Relaxed structures: Pt3Sn

In Pt3Sn, one Pt atom in 24 was replaced by Al or Zn. All runs used one cell of 32 atoms, in which the atoms and the lattice relaxed.

Pt3Sn (Pm-3m), relaxed in N12 (VASP):
{"group": "Pm-3m", "cell": {"a": 4.015}, "sites": [["Pt", "3c", 0, 0.5, 0.5], ["Sn", "1a", 0, 0, 0]]}

Pt3Sn (Pm-3m), relaxed in r2SCAN+D3(BJ) (our DFT code):
{"group": "Pm-3m", "cell": {"a": 4.005}, "sites": [["Pt", "3c", 0, 0.5, 0.5], ["Sn", "1a", 0, 0, 0]]}

Al substituting for Pt in Pt3Sn (Pm-3m), 1 in 24, relaxed in r2SCAN (our DFT code):
{"group": "P4/mmm", "cell": {"a": 8.088, "c": 7.987}, "sites": [["Al", "1a", 0, 0, 0], ["Pt", "1b", 0, 0, 0.5], ["Pt", "1c", 0.5, 0.5, 0], ["Pt", "1d", 0.5, 0.5, 0.5], ["Pt", "2e", 0, 0.5, 0.5], ["Pt", "2f", 0, 0.5, 0], ["Pt", "8s", 0, 0.2447, 0.2319], ["Pt", "8t", 0.2476, 0.5, 0.256], ["Sn", "4j", 0.2608, 0.2608, 0], ["Sn", "4k", 0.2458, 0.2458, 0.5]]}

Al substituting for Pt in Pt3Sn (Pm-3m), 1 in 24, relaxed in PBEsol (our DFT code):
{"group": "P4/mmm", "cell": {"a": 8.05, "c": 7.95}, "sites": [["Al", "1a", 0, 0, 0], ["Pt", "1b", 0, 0, 0.5], ["Pt", "1c", 0.5, 0.5, 0], ["Pt", "1d", 0.5, 0.5, 0.5], ["Pt", "2e", 0, 0.5, 0.5], ["Pt", "2f", 0, 0.5, 0], ["Pt", "8s", 0, 0.2453, 0.2335], ["Pt", "8t", 0.2478, 0.5, 0.2557], ["Sn", "4j", 0.2604, 0.2604, 0], ["Sn", "4k", 0.2458, 0.2458, 0.5]]}

Al substituting for Pt in Pt3Sn (Pm-3m), 1 in 24, relaxed in N12 (VASP):
{"group": "P4/mmm", "cell": {"a": 8.078, "c": 7.945}, "sites": [["Al", "1a", 0, 0, 0], ["Pt", "1b", 0, 0, 0.5], ["Pt", "1c", 0.5, 0.5, 0], ["Pt", "1d", 0.5, 0.5, 0.5], ["Pt", "2e", 0, 0.5, 0.5], ["Pt", "2f", 0, 0.5, 0], ["Pt", "8s", 0, 0.2445, 0.2322], ["Pt", "8t", 0.2476, 0.5, 0.2559], ["Sn", "4j", 0.2614, 0.2614, 0], ["Sn", "4k", 0.2458, 0.2458, 0.5]]}

Al substituting for Pt in Pt3Sn (Pm-3m), 1 in 24, relaxed in r2SCAN+D3(BJ) (our DFT code):
{"group": "P4/mmm", "cell": {"a": 8.05, "c": 7.942}, "sites": [["Al", "1a", 0, 0, 0], ["Pt", "1b", 0, 0, 0.5], ["Pt", "1c", 0.5, 0.5, 0], ["Pt", "1d", 0.5, 0.5, 0.5], ["Pt", "2e", 0, 0.5, 0.5], ["Pt", "2f", 0, 0.5, 0], ["Pt", "8s", 0, 0.2449, 0.2327], ["Pt", "8t", 0.2477, 0.5, 0.2557], ["Sn", "4j", 0.2604, 0.2604, 0], ["Sn", "4k", 0.2458, 0.2458, 0.5]]}

Al substituting for Pt in Pt3Sn (Pm-3m), 1 in 24, relaxed in HSE06 (our DFT code):
{"group": "P4/mmm", "cell": {"a": 8.068, "c": 7.963}, "sites": [["Al", "1a", 0, 0, 0], ["Pt", "1b", 0, 0, 0.5], ["Pt", "1c", 0.5, 0.5, 0], ["Pt", "1d", 0.5, 0.5, 0.5], ["Pt", "2e", 0, 0.5, 0.5], ["Pt", "2f", 0, 0.5, 0], ["Pt", "8s", 0, 0.2448, 0.2323], ["Pt", "8t", 0.2477, 0.5, 0.2556], ["Sn", "4j", 0.2612, 0.2612, 0], ["Sn", "4k", 0.2459, 0.2459, 0.5]]}

Zn substituting for Pt in Pt3Sn (Pm-3m), 1 in 24, relaxed in r2SCAN (our DFT code):
{"group": "P4/mmm", "cell": {"a": 8.077, "c": 7.991}, "sites": [["Pt", "1b", 0, 0, 0.5], ["Pt", "1c", 0.5, 0.5, 0], ["Pt", "1d", 0.5, 0.5, 0.5], ["Pt", "2e", 0, 0.5, 0.5], ["Pt", "2f", 0, 0.5, 0], ["Pt", "8s", 0, 0.2466, 0.2383], ["Pt", "8t", 0.2484, 0.5, 0.2539], ["Sn", "4j", 0.2571, 0.2571, 0], ["Sn", "4k", 0.2469, 0.2469, 0.5], ["Zn", "1a", 0, 0, 0]]}

Zn substituting for Pt in Pt3Sn (Pm-3m), 1 in 24, relaxed in PBEsol (our DFT code):
{"group": "P4/mmm", "cell": {"a": 8.038, "c": 7.955}, "sites": [["Pt", "1b", 0, 0, 0.5], ["Pt", "1c", 0.5, 0.5, 0], ["Pt", "1d", 0.5, 0.5, 0.5], ["Pt", "2e", 0, 0.5, 0.5], ["Pt", "2f", 0, 0.5, 0], ["Pt", "8s", 0, 0.247, 0.2393], ["Pt", "8t", 0.2485, 0.5, 0.2536], ["Sn", "4j", 0.2565, 0.2565, 0], ["Sn", "4k", 0.247, 0.247, 0.5], ["Zn", "1a", 0, 0, 0]]}

Zn substituting for Pt in Pt3Sn (Pm-3m), 1 in 24, relaxed in N12 (VASP):
{"group": "P4/mmm", "cell": {"a": 8.061, "c": 7.962}, "sites": [["Pt", "1b", 0, 0, 0.5], ["Pt", "1c", 0.5, 0.5, 0], ["Pt", "1d", 0.5, 0.5, 0.5], ["Pt", "2e", 0, 0.5, 0.5], ["Pt", "2f", 0, 0.5, 0], ["Pt", "8s", 0, 0.2466, 0.2387], ["Pt", "8t", 0.2485, 0.5, 0.2537], ["Sn", "4j", 0.2573, 0.2573, 0], ["Sn", "4k", 0.247, 0.247, 0.5], ["Zn", "1a", 0, 0, 0]]}

Zn substituting for Pt in Pt3Sn (Pm-3m), 1 in 24, relaxed in r2SCAN+D3(BJ) (our DFT code):
{"group": "P4/mmm", "cell": {"a": 8.037, "c": 7.951}, "sites": [["Pt", "1b", 0, 0, 0.5], ["Pt", "1c", 0.5, 0.5, 0], ["Pt", "1d", 0.5, 0.5, 0.5], ["Pt", "2e", 0, 0.5, 0.5], ["Pt", "2f", 0, 0.5, 0], ["Pt", "8s", 0, 0.2467, 0.2386], ["Pt", "8t", 0.2484, 0.5, 0.2537], ["Sn", "4j", 0.2567, 0.2567, 0], ["Sn", "4k", 0.2469, 0.2469, 0.5], ["Zn", "1a", 0, 0, 0]]}

Zn substituting for Pt in Pt3Sn (Pm-3m), 1 in 24, relaxed in HSE06 (our DFT code):
{"group": "P4/mmm", "cell": {"a": 8.06, "c": 7.967}, "sites": [["Pt", "1b", 0, 0, 0.5], ["Pt", "1c", 0.5, 0.5, 0], ["Pt", "1d", 0.5, 0.5, 0.5], ["Pt", "2e", 0, 0.5, 0.5], ["Pt", "2f", 0, 0.5, 0], ["Pt", "8s", 0, 0.247, 0.2388], ["Pt", "8t", 0.2485, 0.5, 0.2537], ["Sn", "4j", 0.2577, 0.2577, 0], ["Sn", "4k", 0.247, 0.247, 0.5], ["Zn", "1a", 0, 0, 0]]}
